Relaxed structures from a DFT study of Ru on Te's site in TeO2 (P41212)

They can include metastable forms and reference structures, such as a clean host or a free molecule. Learned potentials proposed many of the starting structures, and made any amorphous part.

A periodic cell (32 O and 16 Te atoms), relaxed in DD-RSH-CAM:
48
Lattice="-9.6885 0 0 0 -9.6885 0 -4.8443 -4.8443 7.7035" pbc="T T T"
Te -9.485 -9.495 0.015
Te -4.636 -9.494 0.01
Te -9.484 -4.652 0.013
Te -4.634 -4.652 0.01
O -3.111 -5.982 0.547
O -7.959 -1.134 0.542
O -7.965 -5.978 0.556
O -3.115 -1.134 0.557
O -8.957 -8.396 1.404
O -4.119 -8.398 1.405
O -8.957 -3.553 1.406
O -4.106 -3.555 1.402
Te -2.597 -7.076 1.947
Te -7.443 -2.233 1.934
Te -7.441 -7.08 1.952
Te -2.591 -2.228 1.955
O -6.144 -10.36 2.494
O -10.998 -10.349 2.499
O -11 -5.514 2.497
O -6.164 -5.508 2.506
O -8.573 -11.409 3.308
O -3.733 -11.416 3.321
O -8.585 -6.57 3.313
O -3.737 -6.569 3.308
Te -9.855 -9.851 3.864
Te -5.017 -9.853 3.861
Te -9.863 -5.013 3.862
Te -5.019 -5 3.861
O -11.395 -8.532 4.415
O -6.541 -8.509 4.401
O -11.401 -3.698 4.416
O -6.554 -3.684 4.414
O -10.36 -10.959 5.248
O -5.528 -10.946 5.255
O -10.365 -6.112 5.26
O -5.517 -6.092 5.268
Te -11.916 -12.281 5.804
Te -7.067 -12.271 5.811
Te -11.908 -7.432 5.809
Te -7.06 -7.429 5.797
O -8.348 -8.968 6.347
O -13.199 -4.127 6.348
O -8.352 -4.128 6.344
O -13.192 -8.976 6.352
O -10.782 -12.798 7.172
O -5.93 -12.797 7.172
O -10.777 -7.954 7.177
O -5.929 -7.948 7.167

A periodic cell (32 O, 1 Ru and 15 Te atoms, charge +4, net moment 2 μB), relaxed in HSE06:
48
Lattice="-9.6885 0 0 0 -9.6885 0 -4.8443 -4.8443 7.7035" pbc="T T T"
Te -4.759 -9.499 0.017
Te -4.647 -4.586 0.036
O -8.707 -1.43 0.297
O -3.072 -1.257 0.33
O -7.847 -6.064 0.511
O -3.165 -5.982 0.54
O -8.908 -8.689 1.153
O -4.104 -8.517 1.442
O -8.942 -3.825 1.503
O -4.153 -3.489 1.469
Te -7.771 -2.31 1.767
Te -2.596 -2.133 1.901
Te -7.299 -7.053 2.02
Te -2.6 -7.042 1.976
O -11.006 -10.274 2.302
O -6.363 -10.205 2.473
O -11.05 -5.469 2.469
O -6.136 -5.586 2.615
O -8.739 -11.464 3.24
O -3.713 -10.888 3.309
O -8.644 -6.728 3.256
O -3.743 -6.575 3.414
Te -9.873 -9.72 3.692
Te -9.86 -5.039 3.843
Te -5.276 -10.01 3.897
Te -4.917 -4.979 3.942
O -11.423 -8.537 4.296
O -6.614 -3.692 4.316
O -11.282 -3.509 4.34
O -5.946 -8.355 4.528
O -10.23 -10.777 5.256
O -10.482 -6.093 5.261
O -5.587 -11.025 5.363
O -5.326 -5.785 5.625
Te -11.657 -12.026 5.727
Te -11.954 -7.449 5.737
Te -7.219 -12.539 5.842
Te -6.995 -7.443 6.054
O -8.449 -4.329 6.232
O -13.089 -4.141 6.244
O -13.281 -9.108 6.275
O -8.344 -8.839 6.311
O -5.996 -13.165 7.203
O -10.647 -12.694 7.169
O -10.861 -7.946 7.174
Ru -14.237 -4.66 7.372
O -6 -8.055 7.468
Te -14.292 -9.741 7.694

A periodic cell (32 O, 1 Ru and 15 Te atoms, charge +4), relaxed in DD-RSH-CAM:
48
Lattice="-9.6885 0 0 0 -9.6885 0 -4.8443 -4.8443 7.7035" pbc="T T T"
Te -4.618 -4.61 0.003
Te -9.42 -4.614 0.112
O -9.278 -1.289 0.284
O -3.068 -5.927 0.478
O -3.152 -1.091 0.493
O -7.865 -5.966 0.576
O -8.917 -8.56 1.331
O -4.087 -8.339 1.302
O -4.095 -3.534 1.423
O -8.846 -3.554 1.567
Te -2.556 -7.074 1.81
Te -2.621 -2.183 1.898
Te -7.215 -6.913 2.009
Te -7.132 -2.658 2.353
O -6.171 -10.581 2.509
O -10.974 -10.266 2.496
O -11.046 -5.54 2.497
O -6.029 -5.445 2.489
O -3.702 -11.391 3.332
O -3.702 -6.665 3.257
O -8.505 -6.558 3.273
O -8.343 -11.547 3.636
Te -5.045 -9.899 3.849
Te -4.737 -5.172 3.85
Te -10.008 -9.582 3.869
Te -9.895 -5.05 3.853
O -6.688 -3.51 4.088
O -6.548 -8.542 4.351
O -11.375 -3.648 4.423
O -11.499 -8.545 4.463
O -5.725 -11.019 5.196
O -10.282 -10.872 5.233
O -10.399 -6.196 5.21
O -5.432 -6.102 5.239
Te -7.487 -11.991 5.376
Te -11.739 -12.069 5.708
Te -7.046 -7.492 5.798
Te -11.924 -7.401 5.903
O -8.417 -4.013 6.115
O -8.408 -8.952 6.256
O -13.175 -8.945 6.407
O -13.284 -4.178 6.4
O -10.791 -12.721 7.138
O -5.97 -8.087 7.184
O -10.771 -7.9 7.236
O -6.109 -13.716 7.346
Te -9.433 -14.278 7.596
Ru -14.273 -14.225 7.685
